PdTaF6 (C2/m)

The starting structure is a calculated one from the Alexandria database (agm002362893).

Structure relaxed by r2SCAN+D3(BJ) in our DFT code. Also run on that structure: vdW-DF3-opt2 (Quantum ESPRESSO). Relaxed separately: rVV10 (our DFT code).

Computing times, on virtual CPUs of a shared AMD EPYC server
Method | k-points | One run
r2SCAN+D3(BJ) (our DFT code) | 9×8×9 | 1.9 min on 1 CPU
r2SCAN+D3(BJ) (VASP) | 9×8×9 | not given
rVV10 (our DFT code) | 9×8×9 | 74 s on 1 CPU
vdW-DF3-opt2 (Quantum ESPRESSO) | 9×8×9 | not given
r2SCAN (our DFT code) | 9×8×9 | 74 s on 1 CPU
HSE06+D3(BJ) (our DFT code) | 9×8×9 | 3.2 min on 8 CPUs
PBEsol+DMFT (w2dynamics) | 8×8×8 | not given
One run is the wall time to compute the 8-atom cell from scratch, at fixed geometry with those k-points, plus any analysis of its bands, orbitals and charges, which differs between methods. DMFT's k-points and times are for primitive cells, which can have fewer atoms, and one run covers its bands and all the iterations of its loop.

vdW-DF3-opt2 is a nonlocal van der Waals functional of the third generation, whose exchange and kernel were fitted together to molecular dimers. The density of states is a broadened average over interpolated bands, and can be 20% or more from the value at the Fermi level itself. The k-mesh alone can make changes of about 3% in the density of states, so its trend here is hardly resolved. A review of the runs doubts the density of states from rVV10 (our DFT code) and vdW-DF3-opt2 (Quantum ESPRESSO), as the average over energy may be far from the value at the Fermi level itself, and can even change the other way.

The crystal is monoclinic, C2/m (No. 12), with a = 7.913 Å, b = 5.942 Å, c = 5.362 Å, β = 110.1°. Its sites are F 8j (0.429, 0.226, 0.228), 4i (0.266, 0, 0.518); Pd 2a (0, 0, 0); Ta 2d (0, 1/2, 1/2).

Property | Method and value
Formation energy (eV/atom) | r2SCAN+D3(BJ) gives −2.693, rVV10 gives −2.599
Volume per atom (Å³) | r2SCAN+D3(BJ) gives 14.80, rVV10 gives 15.18
Bulk modulus (GPa) | rVV10 gives 24
Density of states at E_F (states/eV per atom) | r2SCAN+D3(BJ) gives 0.58, rVV10 gives 0.79, vdW-DF3-opt2 gives 0.71
Shear modulus (GPa) | rVV10 gives 10
Highest phonon at Γ (cm⁻¹) | rVV10 gives 644

It has no band gap in r2SCAN+D3(BJ), and the states at the Fermi level are mainly Pd d. It has none in HSE06+D3(BJ) either. Dynamical mean-field theory (PBEsol+DMFT in w2dynamics; U = 5.2 eV and J = 0.7 eV on Pd d; a static U of 12 eV on F p) describes the paramagnet at 600 K. Such results depend on U and J, and a gap is typically 0.6 eV off. The paramagnet is an insulator, whose states are 95% Pd d just below the gap and 3% just above. It has a gap of about 1.9 eV and unscreened d moments of up to 1.0 μB.

At 0 K, rVV10 finds no imaginary vibration at the zone centre.